Relaxed structures: GeSi3C

Films of GeSi3C with (11-20) faces were cut to different thicknesses. Each has the bulk's composition, and bare surfaces. Indices refer to the conventional cell of the ordered crystal (R-3m). The in-plane lattice was held at the bulk's, and all atoms relaxed.

The (11-20) surface of GeSi3C (R-3m), 3.6 Å film, relaxed in r2SCAN:
20
Lattice="15.2224 -0.0087 0 -0.8589 6.2168 0 0 0 14.8044" pbc="T T F"
Si 4.853 1.068 5.95
Si 9.511 5.14 5.95
Si 7.023 1.925 6.43
Si 7.34 4.283 6.43
C 0.698 0.107 7.347
Ge 13.286 1.281 7.342
Ge 1.077 4.927 7.342
C 13.666 6.101 7.347
Si 11.011 0.7 7.356
Si 3.782 2.4 7.449
Si 10.582 3.808 7.449
Si 3.352 5.508 7.356
Ge 1.507 1.818 7.463
C 14.095 2.993 7.458
C 0.268 3.215 7.458
Ge 12.857 4.39 7.463
Si 7.77 1.175 8.374
Si 6.594 5.033 8.374
Si 9.94 2.031 8.855
Si 4.423 4.177 8.855

The (11-20) surface of GeSi3C (R-3m), 3.6 Å film, relaxed in PBEsol:
20
Lattice="15.2283 0.001 0 -0.8553 6.1907 0 0 0 14.8044" pbc="T T F"
Si 4.856 1.045 5.885
Si 9.517 5.147 5.885
Si 7.015 1.915 6.43
Si 7.358 4.277 6.43
C 0.695 0.104 7.312
C 13.678 6.088 7.312
Si 10.979 0.707 7.37
Ge 13.271 1.287 7.358
Ge 1.529 1.809 7.446
Si 3.822 2.39 7.434
Si 10.551 3.802 7.434
Ge 12.844 4.382 7.446
Ge 1.102 4.905 7.358
Si 3.394 5.485 7.37
C 14.106 2.992 7.493
C 0.267 3.199 7.493
Si 7.786 1.181 8.374
Si 6.587 5.011 8.374
Si 9.945 2.052 8.92
Si 4.428 4.14 8.92

The (11-20) surface of GeSi3C (R-3m), 5.4 Å film, relaxed in r2SCAN:
30
Lattice="15.2224 -0.0087 0 -0.8589 6.2168 0 0 0 16.6088" pbc="T T F"
Si 4.323 1.883 6.014
Si 10.04 4.325 6.014
Ge 13.514 1.006 6.939
C 14.135 2.95 6.941
C 0.228 3.258 6.941
Ge 0.85 5.202 6.939
Si 11.258 0.183 7.015
Si 3.105 6.025 7.015
Si 6.375 2.272 7.081
Si 7.989 3.936 7.081
C 0.722 0.119 8.304
Si 7.927 1.069 8.304
Si 10.116 1.663 8.304
Ge 1.275 2.129 8.304
Si 3.636 2.247 8.304
Si 10.727 3.961 8.304
Ge 13.088 4.079 8.304
Si 4.248 4.546 8.304
Si 6.436 5.139 8.304
C 13.642 6.089 8.304
Si 6.375 2.272 9.528
Si 7.989 3.936 9.528
Si 11.258 0.183 9.594
Si 3.105 6.025 9.594
Ge 13.514 1.006 9.67
C 14.135 2.95 9.668
C 0.228 3.258 9.668
Ge 0.85 5.202 9.67
Si 4.323 1.883 10.594
Si 10.04 4.325 10.594

The (11-20) surface of GeSi3C (R-3m), 5.4 Å film, relaxed in PBEsol:
30
Lattice="15.2283 0.001 0 -0.8553 6.1907 0 0 0 16.6088" pbc="T T F"
Si 4.294 1.919 6.004
Si 10.079 4.273 6.004
C 14.142 2.943 6.942
C 0.231 3.249 6.942
Si 11.237 0.172 7.023
Ge 13.497 1.018 6.951
Ge 0.876 5.174 6.951
Si 3.136 6.02 7.023
Si 6.347 2.287 7.086
Si 8.026 3.905 7.086
C 0.717 0.122 8.304
Si 7.923 1.079 8.304
Si 10.113 1.697 8.304
Ge 1.272 2.12 8.304
Si 3.632 2.195 8.304
Si 10.741 3.996 8.304
Ge 13.101 4.072 8.304
Si 4.26 4.495 8.304
Si 6.45 5.113 8.304
C 13.656 6.07 8.304
Si 6.347 2.287 9.523
Si 8.026 3.905 9.523
Si 11.237 0.172 9.586
Si 3.136 6.02 9.586
Ge 13.497 1.018 9.658
C 14.142 2.943 9.667
C 0.231 3.249 9.667
Ge 0.876 5.174 9.658
Si 4.294 1.919 10.605
Si 10.079 4.273 10.605

The (11-20) surface of GeSi3C (R-3m), 7.2 Å film, relaxed in r2SCAN:
40
Lattice="15.2224 -0.0087 0 -0.8589 6.2168 0 0 0 18.4132" pbc="T T F"
Si 11.432 0.694 5.992
Si 2.931 5.514 5.992
Si 6.922 1.939 6.285
Si 7.442 4.269 6.285
Ge 13.863 0.712 6.739
Si 4.701 1.271 6.732
Si 9.662 4.937 6.732
Ge 0.5 5.496 6.739
C 14.2 2.795 7.008
C 0.164 3.413 7.008
Si 10.291 1.239 8.08
Si 4.073 4.969 8.08
Si 7.905 1.125 8.205
Si 6.458 5.083 8.205
Si 3.631 2.658 8.279
Si 10.732 3.55 8.279
Ge 1.238 2.303 8.36
Ge 13.125 3.906 8.36
C 0.738 0.148 8.491
C 13.625 6.06 8.491
C 14.055 2.951 9.922
C 0.309 3.257 9.922
Si 11.162 0.442 10.134
Ge 13.555 0.797 10.053
Ge 0.809 5.411 10.053
Si 3.202 5.767 10.134
Si 6.888 1.975 10.209
Si 7.476 4.234 10.209
Si 4.502 1.86 10.334
Si 9.861 4.348 10.334
C 0.593 0.305 11.406
C 13.77 5.904 11.406
Si 10.092 1.828 11.681
Ge 0.93 2.388 11.674
Ge 13.434 3.82 11.674
Si 4.272 4.38 11.681
Si 7.871 1.161 12.128
Si 6.492 5.047 12.128
Si 3.361 2.405 12.421
Si 11.003 3.803 12.421

The (11-20) surface of GeSi3C (R-3m), 7.2 Å film, relaxed in PBEsol:
40
Lattice="15.2283 0.001 0 -0.8553 6.1907 0 0 0 18.4132" pbc="T T F"
Si 11.448 0.717 5.974
Si 2.925 5.475 5.974
Si 6.932 1.923 6.281
Si 7.441 4.269 6.281
Ge 13.866 0.718 6.746
Ge 0.507 5.474 6.746
Si 4.715 1.24 6.758
Si 9.658 4.951 6.758
C 14.21 2.781 7.018
C 0.163 3.411 7.018
Si 10.303 1.213 8.074
Si 4.07 4.978 8.074
Si 7.917 1.131 8.212
Si 6.456 5.061 8.212
Si 3.637 2.658 8.28
Si 10.736 3.534 8.28
Ge 1.239 2.292 8.365
Ge 13.135 3.9 8.365
C 0.732 0.157 8.495
C 13.641 6.035 8.495
C 14.069 2.94 9.918
C 0.304 3.252 9.918
Ge 13.562 0.804 10.049
Ge 0.811 5.387 10.049
Si 11.163 0.439 10.133
Si 3.21 5.753 10.133
Si 6.883 1.965 10.202
Si 7.49 4.226 10.202
Si 4.498 1.883 10.339
Si 9.875 4.309 10.339
C 0.59 0.316 11.395
C 13.783 5.876 11.395
Si 10.085 1.856 11.655
Ge 0.935 2.378 11.667
Ge 13.438 3.813 11.667
Si 4.288 4.336 11.655
Si 7.869 1.173 12.132
Si 6.504 5.018 12.132
Si 3.352 2.38 12.439
Si 11.021 3.812 12.439
